Relaxed structures from a DFT study of C on O's site in LiNbO3 (R3c)

They can include metastable forms and reference structures, such as a clean host or a free molecule. Learned potentials proposed many of the starting structures, and made any amorphous part.

A periodic cell (CLi16Nb16O47, charge +4), relaxed in DD-RSH-CAM:
80
Lattice="-5.1376 -8.8986 0 -10.2753 0 0 -5.1376 -2.9662 -9.2559" pbc="T T T"
Li -12.777 -7.448 -9.217
Li -10.181 -3.009 -9.241
Nb -17.714 -10.299 -8.687
Nb -15.327 -5.999 -8.64
Nb -12.87 -10.391 -8.479
Nb -10.311 -5.872 -8.537
Li -10.369 -8.685 -8.176
O -17.308 -8.819 -7.686
O -12.256 -8.829 -7.666
O -9.216 -7.193 -7.713
O -14.752 -4.361 -7.703
O -9.69 -4.372 -7.65
O -14.467 -10.618 -7.603
O -14.433 -7.182 -7.608
O -11.867 -6.195 -7.591
O -6.739 -6.027 -7.569
O -11.877 -2.74 -7.614
O -6.664 -2.685 -7.457
O -9.277 -10.319 -7.414
Li -7.827 -4.304 -6.953
Li -15.394 -8.914 -6.868
Li -12.763 -4.49 -6.925
Nb -7.611 -7.21 -6.441
Nb -5.114 -3.282 -6.309
C -9.56 -10.047 -6.209
Nb -12.821 -7.47 -6.165
Nb -10.331 -2.988 -6.191
O -9.016 -9.101 -5.576
O -16.041 -10.38 -5.279
O -13.895 -8.729 -5.33
O -16.466 -7.718 -5.346
O -13.438 -5.958 -5.293
O -8.383 -6.001 -5.293
O -11.32 -4.284 -5.32
O -6.164 -4.335 -5.265
O -13.823 -3.291 -5.308
O -8.691 -3.27 -5.314
O -11.228 -7.749 -5.22
Li -10.312 -5.914 -4.749
Li -15.384 -6.035 -4.602
Li -12.796 -1.673 -4.479
Li -8.072 -1.548 -4.509
Nb -15.507 -8.896 -3.912
Nb -12.854 -4.499 -3.866
Nb -7.717 -4.454 -3.88
Nb -10.297 -8.779 -3.753
O -4.173 -1.284 -3.071
O -11.92 -9.143 -2.984
O -6.827 -9.141 -3.013
O -14.863 -7.373 -3.042
O -11.835 -5.771 -2.965
O -9.379 -4.66 -2.97
O -4.204 -4.714 -2.976
O -12.268 -2.948 -3.007
O -7.143 -2.926 -3.043
O -9.298 -1.257 -2.991
O -9.59 -7.364 -2.929
O -6.756 -5.741 -2.948
Li -12.924 -7.396 -2.451
Li -10.34 -2.869 -2.454
Li -5.128 -2.954 -2.339
Li -7.679 -7.437 -2.235
Nb -5.17 -5.955 -1.627
Nb -10.204 -5.81 -1.617
Nb -2.583 -1.481 -1.567
Nb -7.738 -1.444 -1.572
O -13.472 -8.869 -0.651
O -8.29 -8.846 -0.656
O -11.218 -7.25 -0.7
O -8.686 -6.139 -0.655
O -8.733 -2.8 -0.678
O -3.635 -2.751 -0.734
O -11.243 -1.722 -0.709
O -6.124 -1.739 -0.696
O -6.125 -7.218 -0.617
O -13.834 -6.219 -0.645
O -5.727 -4.499 -0.596
O -10.948 -4.399 -0.631
Li -15.438 -8.935 -0.25
Li -2.717 -4.434 -0.203

A periodic cell (CLi16Nb16O47, charge +3, net moment 1 μB), relaxed in DD-RSH-CAM:
80
Lattice="-5.1376 -8.8986 0 -10.2753 0 0 -5.1376 -2.9662 -9.2559" pbc="T T T"
Li -10.276 -11.777 -9.164
Nb -18.005 -10.381 -8.49
Nb -12.829 -10.365 -8.512
Nb -15.404 -5.963 -8.512
Nb -10.284 -5.9 -8.525
O -14.46 -10.617 -7.665
O -14.382 -7.289 -7.653
O -9.243 -7.205 -7.674
O -9.652 -4.396 -7.666
O -11.826 -2.755 -7.662
O -9.325 -10.592 -7.573
O -12.194 -8.883 -7.613
O -17.369 -8.848 -7.598
O -11.879 -6.171 -7.645
O -6.721 -6.186 -7.642
O -14.722 -4.488 -7.626
O -6.664 -2.743 -7.61
Li -10.263 -8.82 -7.221
Li -7.68 -4.434 -7.049
Li -15.42 -8.978 -6.935
Li -12.781 -4.437 -6.923
Nb -12.965 -7.409 -6.279
Nb -7.722 -7.525 -6.249
Nb -5.109 -3.136 -6.225
Nb -10.266 -2.962 -6.241
O -6.198 -4.463 -5.505
O -11.28 -4.238 -5.352
O -13.717 -3.245 -5.372
O -8.643 -3.212 -5.358
O -16.004 -10.341 -5.346
O -13.898 -8.697 -5.331
O -8.792 -8.749 -5.329
O -16.428 -7.679 -5.29
O -11.225 -7.659 -5.345
O -13.431 -5.936 -5.319
O -8.405 -5.947 -5.321
Li -10.361 -5.772 -4.692
Li -12.822 -1.527 -4.732
Li -15.393 -5.975 -4.589
Li -8.03 -1.509 -4.639
C -5.699 -2.319 -4.244
Nb -7.739 -4.647 -4.107
Nb -10.399 -8.593 -3.969
Nb -15.454 -8.91 -3.891
Nb -12.83 -4.408 -3.903
O -4.793 -1.646 -3.552
O -6.654 -2.808 -3.488
O -11.738 -5.68 -3.052
O -9.207 -1.301 -3.053
O -6.834 -9.197 -3.032
O -11.929 -8.979 -3.006
O -14.854 -7.411 -3.011
O -9.592 -7.351 -2.968
O -6.666 -5.694 -3.045
O -4.148 -4.726 -3.013
O -9.222 -4.614 -3.017
O -12.303 -2.87 -2.999
Li -10.116 -2.991 -2.371
Li -12.854 -7.277 -2.31
Li -7.675 -7.43 -2.219
Li -5.013 -3.094 -2.079
Nb -5.136 -5.937 -1.584
Nb -10.265 -5.881 -1.545
Nb -2.395 -1.482 -1.495
Nb -7.717 -1.355 -1.547
O -8.652 -2.741 -0.777
O -8.304 -8.873 -0.749
O -11.287 -7.15 -0.692
O -6.158 -7.217 -0.708
O -13.802 -6.179 -0.684
O -8.642 -6.144 -0.687
O -5.721 -4.393 -0.728
O -10.867 -4.332 -0.726
O -3.561 -2.727 -0.75
O -6.08 -1.697 -0.747
O -13.498 -8.833 -0.637
O -11.124 -1.631 -0.601
Li -7.654 -4.427 -0.11
Li -10.239 -8.855 -0.007
Li -2.609 -4.428 -0.039

A periodic cell (CLi16Nb16O47, charge +2), relaxed in DD-RSH-CAM:
80
Lattice="-5.1376 -8.8986 0 -10.2753 0 0 -5.1376 -2.9662 -9.2559" pbc="T T T"
Li -10.276 -11.795 -9.099
Nb -18.011 -10.368 -8.489
Nb -12.831 -10.377 -8.517
Nb -15.391 -5.94 -8.504
Nb -10.282 -5.894 -8.536
O -14.469 -10.61 -7.675
O -14.38 -7.289 -7.661
O -9.25 -7.198 -7.678
O -11.881 -6.162 -7.657
O -6.726 -6.181 -7.656
O -9.648 -4.396 -7.673
O -11.831 -2.751 -7.665
O -9.323 -10.575 -7.572
O -12.21 -8.868 -7.65
O -17.367 -8.839 -7.608
O -14.739 -4.484 -7.62
O -6.674 -2.733 -7.612
Li -10.274 -8.806 -7.15
Li -15.426 -8.962 -6.958
Li -7.641 -4.432 -7.034
Li -12.817 -4.414 -6.925
Nb -12.956 -7.416 -6.279
Nb -7.727 -7.492 -6.247
Nb -10.262 -2.962 -6.243
Nb -5.126 -3.039 -6.131
O -6.21 -4.431 -5.495
O -16.018 -10.341 -5.352
O -11.237 -7.701 -5.388
O -11.258 -4.252 -5.354
O -13.683 -3.231 -5.378
O -8.647 -3.186 -5.362
O -13.904 -8.698 -5.334
O -8.781 -8.725 -5.35
O -16.424 -7.668 -5.298
O -13.434 -5.931 -5.33
O -8.381 -5.917 -5.316
Li -17.969 -10.402 -4.716
Li -10.333 -5.809 -4.671
Li -15.399 -5.958 -4.617
Li -7.939 -1.489 -4.619
C -5.688 -2.252 -4.281
Nb -7.713 -4.588 -4.088
Nb -10.434 -8.677 -3.975
Nb -15.453 -8.915 -3.906
Nb -12.826 -4.407 -3.914
O -6.681 -2.768 -3.475
O -4.728 -1.632 -3.517
O -11.746 -5.691 -3.065
O -9.231 -1.301 -3.054
O -6.845 -9.199 -3.049
O -11.968 -8.968 -2.998
O -14.86 -7.415 -3.017
O -9.625 -7.372 -2.997
O -6.667 -5.687 -3.042
O -4.138 -4.731 -3.022
O -9.22 -4.604 -3.02
O -12.271 -2.886 -2.995
Li -10.147 -3.002 -2.36
Li -7.717 -7.422 -2.257
Li -12.853 -7.281 -2.299
Li -5.037 -3.098 -2.137
Nb -10.27 -5.897 -1.566
Nb -5.139 -5.944 -1.59
Nb -7.717 -1.365 -1.561
Nb -2.407 -1.486 -1.511
O -8.31 -8.877 -0.756
O -8.662 -2.745 -0.776
O -3.567 -2.733 -0.766
O -11.292 -7.16 -0.696
O -6.155 -7.221 -0.711
O -13.8 -6.179 -0.697
O -8.641 -6.157 -0.713
O -10.862 -4.351 -0.74
O -5.728 -4.394 -0.742
O -6.083 -1.691 -0.75
O -13.492 -8.842 -0.639
O -11.137 -1.638 -0.614
Li -7.668 -4.451 -0.096
Li -10.255 -8.844 -0.013
Li -2.579 -4.427 -0.039

A periodic cell (CLi16Nb16O47, charge +1, net moment 1 μB), relaxed in DD-RSH-CAM:
80
Lattice="-5.1376 -8.8986 0 -10.2753 0 0 -5.1376 -2.9662 -9.2559" pbc="T T T"
Li -12.817 -7.458 -9.212
Li -10.243 -2.979 -9.225
Nb -17.89 -10.398 -8.62
Nb -15.347 -5.949 -8.573
Nb -12.881 -10.375 -8.527
Nb -10.302 -5.92 -8.527
O -9.291 -10.687 -7.887
Li -10.273 -8.962 -7.679
O -17.364 -8.872 -7.71
O -12.243 -8.834 -7.656
O -9.299 -7.277 -7.674
O -14.78 -4.415 -7.655
O -11.802 -2.796 -7.679
O -14.479 -10.611 -7.642
O -14.448 -7.219 -7.627
O -11.892 -6.184 -7.613
O -6.785 -6.172 -7.605
O -9.647 -4.432 -7.649
O -6.678 -2.677 -7.589
Li -15.426 -8.926 -6.918
Li -12.825 -4.5 -6.901
Li -7.678 -4.326 -6.913
Nb -7.684 -7.317 -6.394
Nb -5.013 -2.93 -6.331
Nb -12.827 -7.451 -6.161
Nb -10.312 -2.998 -6.219
C -9.899 -9.894 -5.528
O -8.917 -8.994 -5.476
O -8.314 -5.937 -5.354
O -13.686 -3.284 -5.384
O -16.051 -10.395 -5.319
O -13.914 -8.729 -5.33
O -16.499 -7.753 -5.349
O -13.489 -5.93 -5.32
O -11.262 -4.308 -5.335
O -6.151 -4.044 -5.317
O -8.672 -3.205 -5.342
O -11.295 -7.64 -5.192
Li -10.264 -5.943 -4.591
Li -5.129 -5.88 -4.609
Li -12.76 -1.638 -4.545
Li -8.042 -1.504 -4.495
Nb -15.482 -8.907 -3.9
Nb -12.856 -4.463 -3.916
Nb -7.695 -4.407 -3.934
Nb -10.351 -8.868 -3.724
O -6.683 -5.709 -3.074
O -12.02 -9.149 -3.014
O -6.823 -9.15 -3.021
O -14.859 -7.388 -3.045
O -9.57 -7.283 -3.041
O -11.823 -5.73 -3.02
O -4.202 -4.679 -3.039
O -9.316 -4.64 -3.03
O -12.277 -2.919 -3.023
O -7.12 -2.896 -3.021
O -9.333 -1.313 -3.019
O -4.215 -1.273 -2.879
Li -10.335 -2.977 -2.368
Li -12.906 -7.398 -2.331
Li -7.707 -7.387 -2.344
Li -5.13 -2.98 -2.284
Nb -10.24 -5.907 -1.63
Nb -5.154 -5.919 -1.626
Nb -7.727 -1.51 -1.586
Nb -2.581 -1.486 -1.549
O -13.448 -8.871 -0.778
O -11.263 -7.242 -0.772
O -13.801 -6.16 -0.764
O -8.312 -8.856 -0.657
O -6.154 -7.185 -0.704
O -8.658 -6.138 -0.692
O -10.886 -4.393 -0.713
O -5.756 -4.419 -0.699
O -8.735 -2.803 -0.665
O -3.583 -2.786 -0.682
O -11.237 -1.705 -0.679
O -6.118 -1.737 -0.679
Li -15.368 -8.838 -0.08
Li -12.865 -4.478 -0.141

A periodic cell (CLi16Nb16O47), relaxed in DD-RSH-CAM:
80
Lattice="-5.1376 -8.8986 0 -10.2753 0 0 -5.1376 -2.9662 -9.2559" pbc="T T T"
Li -10.237 -11.797 -9.225
Li -17.95 -7.41 -9.216
Nb -17.937 -10.356 -8.569
Nb -12.899 -10.421 -8.607
Nb -10.26 -5.915 -8.496
Nb -15.448 -5.821 -8.533
O -12.332 -8.804 -7.882
O -9.319 -10.591 -7.753
O -14.497 -10.613 -7.678
O -11.834 -2.762 -7.663
O -6.711 -2.775 -7.718
O -17.371 -8.848 -7.629
O -14.452 -7.246 -7.607
O -9.248 -7.235 -7.632
O -11.825 -6.213 -7.557
O -6.745 -6.138 -7.647
O -14.812 -4.394 -7.622
O -9.646 -4.409 -7.628
Li -10.313 -8.888 -7.497
Li -15.5 -8.928 -6.924
Li -12.883 -4.38 -6.901
Li -7.651 -4.438 -6.885
Nb -13.023 -7.488 -6.388
Nb -7.725 -7.422 -6.168
Nb -10.283 -2.939 -6.218
Nb -5.224 -2.683 -6.225
C -10.997 -9.879 -5.623
O -11.263 -8.518 -5.605
O -13.905 -8.755 -5.365
O -11.31 -4.23 -5.352
O -16.056 -10.325 -5.343
O -16.341 -7.611 -5.32
O -13.339 -6.005 -5.349
O -8.316 -5.863 -5.337
O -6.236 -4.134 -5.289
O -13.826 -3.168 -5.286
O -8.711 -3.157 -5.296
O -8.601 -8.662 -5.177
Li -5.15 -5.857 -4.688
Li -12.82 -1.493 -4.659
Li -10.14 -5.694 -4.479
Li -7.836 -1.51 -4.534
Nb -12.873 -4.376 -3.952
Nb -15.425 -8.882 -3.894
Nb -7.624 -4.411 -3.929
Nb -10.232 -8.975 -3.781
O -9.723 -7.294 -3.149
O -11.837 -5.687 -3.051
O -4.197 -4.696 -3.064
O -11.877 -9.114 -2.954
O -6.762 -9.134 -3.012
O -14.779 -7.383 -3.021
O -6.687 -5.725 -3.01
O -9.322 -4.643 -3.041
O -12.208 -2.919 -2.997
O -7.086 -2.898 -2.977
O -9.259 -1.276 -3.013
O -4.128 -1.392 -2.945
Li -7.755 -7.354 -2.377
Li -10.234 -2.983 -2.362
Li -12.817 -7.394 -2.343
Li -5.15 -3.024 -2.272
Nb -10.311 -5.87 -1.651
Nb -5.117 -5.94 -1.612
Nb -7.707 -1.49 -1.551
Nb -2.545 -1.512 -1.58
O -8.673 -6.216 -0.82
O -13.453 -8.864 -0.709
O -8.34 -8.869 -0.744
O -11.303 -7.202 -0.739
O -6.122 -7.213 -0.722
O -13.779 -6.136 -0.712
O -10.879 -4.39 -0.713
O -5.707 -4.41 -0.711
O -8.694 -2.791 -0.666
O -3.526 -2.775 -0.666
O -11.183 -1.685 -0.688
O -6.083 -1.726 -0.651
Li -7.686 -4.552 -0.186
Li -10.308 -8.893 -0.001

A periodic cell (CLi16Nb16O47, charge -1, net moment 1 μB), relaxed in DD-RSH-CAM:
80
Lattice="-5.1376 -8.8986 0 -10.2753 0 0 -5.1376 -2.9662 -9.2559" pbc="T T T"
Nb -15.402 -5.971 -8.575
Nb -17.963 -10.376 -8.547
Nb -12.835 -10.389 -8.54
Nb -10.267 -5.936 -8.532
O -14.457 -10.62 -7.661
O -9.305 -10.622 -7.71
O -17.355 -8.862 -7.653
O -14.391 -7.248 -7.676
O -9.267 -7.233 -7.65
O -11.893 -6.173 -7.664
O -6.75 -6.167 -7.695
O -14.772 -4.441 -7.745
O -9.657 -4.425 -7.651
O -11.824 -2.777 -7.662
O -6.703 -2.82 -7.713
O -12.209 -8.886 -7.647
Li -15.398 -8.899 -6.963
Li -10.206 -8.919 -7.027
Li -7.683 -4.475 -6.956
Li -12.866 -4.447 -6.974
Nb -5.152 -2.991 -6.255
Nb -12.838 -7.418 -6.217
Nb -7.694 -7.405 -6.216
Nb -10.281 -2.969 -6.219
C -10.939 -10.274 -5.378
O -13.473 -5.904 -5.353
O -8.313 -5.876 -5.367
O -16.037 -10.347 -5.346
O -13.861 -8.706 -5.342
O -8.646 -8.645 -5.284
O -16.331 -7.628 -5.341
O -11.235 -7.59 -5.327
O -11.281 -4.263 -5.345
O -6.165 -4.32 -5.341
O -13.786 -3.222 -5.344
O -8.674 -3.189 -5.331
Li -7.747 -10.389 -4.66
Li -15.411 -5.925 -4.66
Li -10.238 -5.946 -4.618
Li -7.81 -1.488 -4.564
Nb -15.424 -8.886 -3.914
Nb -10.338 -8.942 -3.908
Nb -12.86 -4.436 -3.924
Nb -7.673 -4.437 -3.924
O -9.672 -7.276 -3.057
O -6.77 -9.12 -3.036
O -14.801 -7.382 -3.022
O -11.864 -5.719 -3.023
O -6.703 -5.741 -3.012
O -4.203 -4.68 -3.032
O -9.308 -4.649 -3.046
O -12.244 -2.921 -3.041
O -7.081 -2.919 -3.025
O -9.272 -1.281 -3.038
O -4.153 -1.296 -3.023
O -11.926 -9.074 -2.929
Li -7.745 -7.413 -2.376
Li -12.844 -7.392 -2.318
Li -10.276 -2.997 -2.323
Li -5.139 -2.972 -2.334
Nb -10.242 -5.968 -1.647
Nb -5.141 -5.934 -1.597
Nb -7.698 -1.469 -1.588
Nb -2.572 -1.482 -1.602
O -10.865 -4.402 -0.763
O -13.466 -8.87 -0.703
O -8.334 -8.865 -0.733
O -11.277 -7.216 -0.721
O -6.136 -7.227 -0.713
O -13.789 -6.154 -0.721
O -8.644 -6.171 -0.71
O -5.75 -4.418 -0.711
O -8.709 -2.786 -0.745
O -3.582 -2.777 -0.719
O -11.232 -1.714 -0.744
O -6.086 -1.714 -0.692
Li -10.272 -8.893 -0.014
Li -12.801 -4.446 -0.043
Li -7.713 -4.449 -0.028
Li -10.264 -0.031 -0.006

A periodic cell (CLi16Nb16O47, charge -2), relaxed in DD-RSH-CAM:
80
Lattice="-5.1376 -8.8986 0 -10.2753 0 0 -5.1376 -2.9662 -9.2559" pbc="T T T"
Li -15.407 -3.015 -9.234
Nb -15.403 -5.973 -8.592
Nb -17.962 -10.379 -8.548
Nb -12.838 -10.382 -8.543
Nb -10.27 -5.937 -8.528
O -14.757 -4.478 -7.762
O -14.461 -10.619 -7.656
O -9.303 -10.623 -7.693
O -17.352 -8.867 -7.654
O -12.223 -8.863 -7.665
O -14.394 -7.254 -7.677
O -11.898 -6.156 -7.665
O -6.763 -6.182 -7.693
O -11.825 -2.778 -7.66
O -6.705 -2.808 -7.717
O -9.282 -7.24 -7.645
O -9.648 -4.427 -7.647
Li -15.392 -8.89 -6.969
Li -10.254 -8.935 -7.005
Li -7.654 -4.472 -6.961
Li -12.896 -4.435 -6.958
Nb -12.836 -7.408 -6.217
Nb -7.698 -7.401 -6.225
Nb -10.278 -2.97 -6.214
Nb -5.168 -2.92 -6.215
C -10.949 -10.281 -5.359
O -13.491 -5.904 -5.357
O -8.32 -5.882 -5.368
O -16.041 -10.348 -5.343
O -13.869 -8.699 -5.344
O -8.655 -8.656 -5.298
O -16.342 -7.625 -5.34
O -11.238 -7.541 -5.327
O -11.261 -4.271 -5.344
O -6.186 -4.303 -5.343
O -13.733 -3.228 -5.341
O -8.673 -3.175 -5.326
Li -5.142 -5.906 -4.679
Li -10.24 -5.957 -4.594
Li -7.803 -1.466 -4.577
Li -2.615 -1.5 -4.643
Nb -10.357 -9.039 -4.015
Nb -15.42 -8.884 -3.911
Nb -12.865 -4.412 -3.933
Nb -7.667 -4.432 -3.925
O -9.307 -4.649 -3.061
O -6.757 -9.105 -3.027
O -14.79 -7.379 -3.022
O -9.677 -7.269 -3.031
O -11.874 -5.717 -3.03
O -6.7 -5.747 -3.016
O -4.206 -4.668 -3.03
O -12.219 -2.926 -3.029
O -7.08 -2.934 -3.006
O -9.278 -1.284 -3.04
O -4.093 -1.289 -2.977
O -11.932 -9.108 -2.944
Li -7.769 -7.414 -2.375
Li -5.123 -2.947 -2.355
Li -12.822 -7.403 -2.335
Li -10.274 -3.01 -2.305
Nb -10.238 -6.007 -1.683
Nb -5.138 -5.93 -1.599
Nb -7.688 -1.46 -1.596
Nb -2.594 -1.479 -1.604
O -10.853 -4.41 -0.778
O -8.696 -2.788 -0.756
O -13.474 -8.869 -0.7
O -8.327 -8.863 -0.708
O -11.292 -7.227 -0.716
O -6.127 -7.223 -0.712
O -8.641 -6.179 -0.71
O -13.79 -6.149 -0.716
O -5.752 -4.418 -0.71
O -3.578 -2.784 -0.701
O -11.232 -1.714 -0.744
O -6.079 -1.708 -0.688
Li -12.774 -4.447 -0.052
Li -10.271 -8.886 -0.02
Li -7.731 -4.458 -0.024
